Relaxed structures: BaZnOSe

In BaZnOSe, a fraction x of the Zn atoms was replaced by Cd. Every composition used one cell of 16 atoms with 4 of these sites, and the atoms and the lattice relaxed.

BaCdOSe (Pm), unstable to distortion according to a learned potential, relaxed in PBE:
{"group": "Pm", "cell": {"a": 7.191, "b": 3.922, "c": 14.248, "beta": 95.56}, "sites": [["Ba", "1a", 0.2763, 0, 0.35], ["Ba", "1a", 0.8625, 0, 0.1541], ["Ba", "1b", 0.2246, 0.5, 0.7943], ["Ba", "1b", 0.7036, 0.5, 0.6952], ["Cd", "1a", 0.0737, 0, 0.5856], ["Cd", "1a", 0.6332, 0, 0.9259], ["Cd", "1b", 0.3952, 0.5, 0.0657], ["Cd", "1b", 0.8341, 0.5, 0.3762], ["O", "1a", 0.5214, 0, 0.7822], ["O", "1a", 0.9875, 0, 0.7293], ["O", "1b", 0.0403, 0.5, 0.2737], ["O", "1b", 0.6854, 0.5, 0.0056], ["Se", "1a", 0.1858, 0, 0.9904], ["Se", "1a", 0.7382, 0, 0.4845], ["Se", "1b", 0.2987, 0.5, 0.5479], ["Se", "1b", 0.5396, 0.5, 0.2392]]}
